Relaxed structures: MnZnFe4O8

One point defect at a time was put into MnZnFe4O8: O vacancy (next to 3 Fe and 1 Mn); O vacancy (next to 3 Fe and 1 Zn); F interstitial. The perfect cell has 28 atoms. Its lattice was held, and the atoms relaxed.

MnZnFe4O8 (F-43m), spin-polarized, relaxed in PBEsol:
{"group": "F-43m", "cell": {"a": 8.092}, "sites": [["Fe", "16e", 0.1244, 0.1244, 0.3756], ["Mn", "4d", 0.25, 0.25, 0.75], ["O", "16e", 0.1122, 0.1122, 0.6122], ["O", "16e", 0.1386, 0.1386, 0.1386], ["Zn", "4a", 0, 0, 0]]}

A neutral O vacancy (next to 3 Fe and 1 Mn) in MnZnFe4O8 (F-43m), 28-atom cell, spin-polarized, relaxed in PBEsol:
27
Lattice="-4.0459 0 4.0459 -4.0459 0 -4.0459 0 -8.0917 0" pbc="T T T"
Fe -3.075 -4.995 -3.075
O -3.142 -3.065 -3.142
O -2.948 -6.922 -2.948
O -5.157 -1.105 -2.901
Mn -1.773 -2.287 -1.773
O -1.132 -6.955 -1.132
O -2.949 -5.173 -1.148
O -5.181 -2.901 -1.135
O -6.946 -1.105 -1.111
Fe -3.027 -7.108 -1.031
Fe -1.02 -4.929 -1.02
Fe -5.02 -1.017 -0.974
O -4.944 -7.186 -0.898
O -3.074 -0.967 -0.909
Zn -0.006 -8.085 -0.006
Zn -4.071 -4.037 -0.025
O -3.146 -7.215 0.9
O -0.957 -4.892 0.851
Fe -0.979 -3.029 0.92
Fe -5.077 -7.108 1.018
O -4.955 -0.967 0.972
Fe -3.043 -1.039 1.003
O -5.194 -5.173 1.097
O -2.923 -2.953 1.123
Mn -2.038 -6.061 2.008
O -3.194 -4.892 3.089
Fe -3.126 -3.029 3.066

A neutral O vacancy (next to 3 Fe and 1 Mn) in MnZnFe4O8 (F-43m), 28-atom cell, spin-polarized, relaxed in r2SCAN (doubtful):
27
Lattice="-4.2531 0 4.2531 -4.2531 0 -4.2531 0 -8.5062 0" pbc="T T T"
O -3.313 -3.278 -3.313
Fe -3.194 -5.325 -3.194
O -3.116 -7.355 -3.116
Fe -5.306 -3.19 -3.123
Mn -2.155 -2.111 -2.155
O -1.15 -7.387 -1.15
O -3.088 -5.36 -1.16
Fe -3.19 -7.443 -1.067
Fe -1.07 -5.367 -1.07
Fe -7.376 -3.19 -1.053
O -5.363 -3.109 -1.11
Fe -5.312 -1.056 -1.059
O -5.216 -7.551 -0.963
O -3.28 -0.985 -0.96
Zn -4.226 -4.265 0.027
Zn 0 -0.01 0
O -0.981 -5.156 0.908
O -3.302 -7.549 0.951
O -5.213 -0.985 0.973
Fe -5.32 -7.443 1.063
O -1.141 -1.185 1.122
Fe -3.183 -1.066 1.071
O -5.413 -5.36 1.165
O -3.096 -3.11 1.157
Mn -2.132 -6.357 2.121
O -3.131 -1.185 3.112
O -3.345 -5.156 3.272

A neutral O vacancy (next to 3 Fe and 1 Zn) in MnZnFe4O8 (F-43m), 28-atom cell, spin-polarized, relaxed in PBEsol:
27
Lattice="-4.0459 0 4.0459 -4.0459 0 -4.0459 0 -8.0917 0" pbc="T T T"
O -4.932 -4.938 -3.098
O -3.108 -3.164 -3.108
Fe -3.01 -5.102 -3.01
Fe -5.024 -3.007 -3.037
O -2.919 -7.028 -2.919
Mn -6.041 -6.106 -1.995
Mn -1.99 -2.029 -1.99
O -2.859 -5.225 -1.075
O -5.165 -2.935 -1.12
Fe -5.1 -1.007 -1.054
Fe -2.939 -7.097 -1.037
Fe -0.974 -5.203 -0.974
Fe -7.083 -3.007 -0.978
O -4.933 -7.207 -0.887
O -7.144 -4.938 -0.886
O -0.889 -3.182 -0.889
O -3.176 -0.925 -0.93
Zn -0.295 -7.806 -0.295
Zn -4.02 -4.061 0.026
O -3.148 -7.154 0.898
O -4.976 -0.925 0.87
O -1.133 -1.062 1.046
Fe -3.046 -0.971 1
Fe -5.083 -7.097 1.107
O -2.916 -2.896 1.13
O -5.121 -5.225 1.186
O -3 -1.062 2.913

A neutral F interstitial in MnZnFe4O8 (F-43m), 28-atom cell, spin-polarized, relaxed in PBEsol:
29
Lattice="-4.0459 0 4.0459 -4.0459 0 -4.0459 0 -8.0917 0" pbc="T T T"
O -3.289 -3.079 -3.09
Mn -2.062 -2.03 -1.999
O -2.878 -5.186 -1.183
O -5.197 -2.941 -1.173
Fe -3.005 -7.099 -1.057
Fe -5.063 -1.025 -1
O -4.924 -7.197 -0.938
O -3.129 -0.937 -0.932
O -0.972 -3.079 -0.772
Zn -3.985 -4.123 -0.076
O -3.123 -7.197 0.863
O -0.92 -4.903 0.904
O -4.992 -0.844 0.931
Fe -5.05 -7.105 0.989
Fe -7.081 -5.031 0.961
Fe -3.061 -1.025 1.002
O -6.968 -6.952 1.076
O -5.137 -5.292 1.076
F -5.127 -3.073 1.066
Fe -1.065 -2.975 1.05
O -2.888 -2.941 1.136
O -1.152 -1.067 1.137
Mn -2.005 -6.08 1.99
O -5.137 -6.952 2.907
O -2.939 -1.13 2.923
Fe -5.022 -5.03 3.02
O -3.126 -4.944 3.11
Fe -3.078 -3.04 3.062
Zn -4.051 -8.088 4.035

A neutral F interstitial in MnZnFe4O8 (F-43m), 28-atom cell, spin-polarized, relaxed in r2SCAN (doubtful):
29
Lattice="-4.2531 0 4.2531 -4.2531 0 -4.2531 0 -8.5062 0" pbc="T T T"
O -3.459 -3.198 -3.223
O -5.412 -3.109 -1.258
O -3.092 -5.395 -1.177
Fe -3.17 -7.455 -1.099
Fe -5.327 -1.064 -1.09
O -5.177 -7.577 -0.998
O -3.235 -1.045 -1.034
O -1.046 -3.198 -0.81
Zn -0.02 -8.499 0.004
Zn -4.226 -4.297 -0.043
O -3.271 -7.577 0.908
O -0.946 -5.252 0.93
Fe -5.306 -7.447 1.037
Fe -7.443 -5.335 1.047
O -5.251 -0.878 0.981
O -7.377 -7.357 1.126
O -5.389 -5.526 1.12
F -5.382 -3.211 1.113
Fe -1.104 -3.203 1.088
O -3.011 -3.109 1.143
Fe -3.179 -1.064 1.058
O -1.175 -1.078 1.159
Mn -2.143 -6.387 2.127
Mn -6.381 -2.146 2.112
O -5.396 -7.357 3.107
O -3.12 -1.14 3.104
Fe -5.316 -5.335 3.174
Fe -3.215 -3.147 3.199
O -3.307 -5.143 3.291
